Relaxed structures: HfGe2

Shear strain was applied to HfGe2 between [010] and [001]. The strain is the decrease of the right angle between them, in hundredths of a radian. Only the atoms relaxed in the strained cells.

HfGe2 (Cmcm), +1.5% shear strain between [010] and [001], relaxed in PBEsol (GPAW):
{"group": "C2/m", "cell": {"a": 14.728, "b": 3.784, "c": 3.76, "beta": 90.86}, "sites": [["Ge", "4i", 0.0614, 0.5, 0.2485], ["Ge", "4i", 0.2497, 0.5, 0.7496], ["Hf", "4i", 0.1045, 0, 0.748]]}

HfGe2 (Cmcm), +3% shear strain between [010] and [001], relaxed in PBEsol (GPAW):
{"group": "C2/m", "cell": {"a": 14.729, "b": 3.784, "c": 3.76, "beta": 91.72}, "sites": [["Ge", "4i", 0.0614, 0.5, 0.2474], ["Ge", "4i", 0.2497, 0.5, 0.7491], ["Hf", "4i", 0.1044, 0, 0.7466]]}

HfGe2 (Cmcm), +4.5% shear strain between [010] and [001], relaxed in PBEsol (GPAW):
{"group": "C2/m", "cell": {"a": 14.731, "b": 3.784, "c": 3.761, "beta": 92.58}, "sites": [["Ge", "4i", 0.0615, 0.5, 0.2469], ["Ge", "4i", 0.2497, 0.5, 0.7486], ["Hf", "4i", 0.1043, 0, 0.7459]]}
